Relaxed structures: PbBr2

The crystal structure of PbBr2 was changed from R-3m (form 1) to octahedral (1T) or R-3m (form 2). The composition was held, and the atoms and the lattice relaxed within each structure's symmetry.

PbBr2 (P-3m1), relaxed in rVV10:
{"group": "P-3m1", "cell": {"a": 4.449, "c": 6.194}, "sites": [["Br", "2d", "1/3", "2/3", 0.2753], ["Pb", "1a", 0, 0, 0]]}

PbBr2 (R-3m), started as R-3m (form 2), relaxed in rVV10:
{"group": "R-3m", "cell": {"a": 4.46, "c": 37.102}, "sites": [["Br", "6c", 0, 0, 0.1209], ["Br", "6c", 0, 0, 0.2877], ["Pb", "3a", 0, 0, 0], ["Pb", "3b", 0, 0, 0.5]]}
